Relaxed structures: Li2Be2CTe

In Li2Be2CTe, every Te atom was replaced by S or Se. Each began in the structure of Li2Be2CTe, and the atoms and the lattice relaxed within its symmetry.

Li2Be2CTe (P4mm), unstable to distortion according to a learned potential, relaxed in PBE+D3(BJ) (GPAW):
{"group": "P4mm", "cell": {"a": 3.352, "c": 6.554}, "sites": [["Be", "2c", 0, 0.5, 0.0904], ["C", "1a", 0, 0, 0.1884], ["Li", "1a", 0, 0, 0.5344], ["Li", "1b", 0.5, 0.5, 0.3453], ["Te", "1b", 0.5, 0.5, 0.7511]]}

Li2Be2CSe (P4mm), held on the lattice of Li2Be2CTe, relaxed in PBE+D3(BJ) (GPAW):
{"group": "P4mm", "cell": {"a": 3.352, "c": 6.555}, "sites": [["Be", "2c", 0, 0.5, 0.0496], ["C", "1a", 0, 0, 0.1571], ["Li", "1a", 0, 0, 0.6358], ["Li", "1b", 0.5, 0.5, 0.3375], ["Se", "1b", 0.5, 0.5, 0.7705]]}
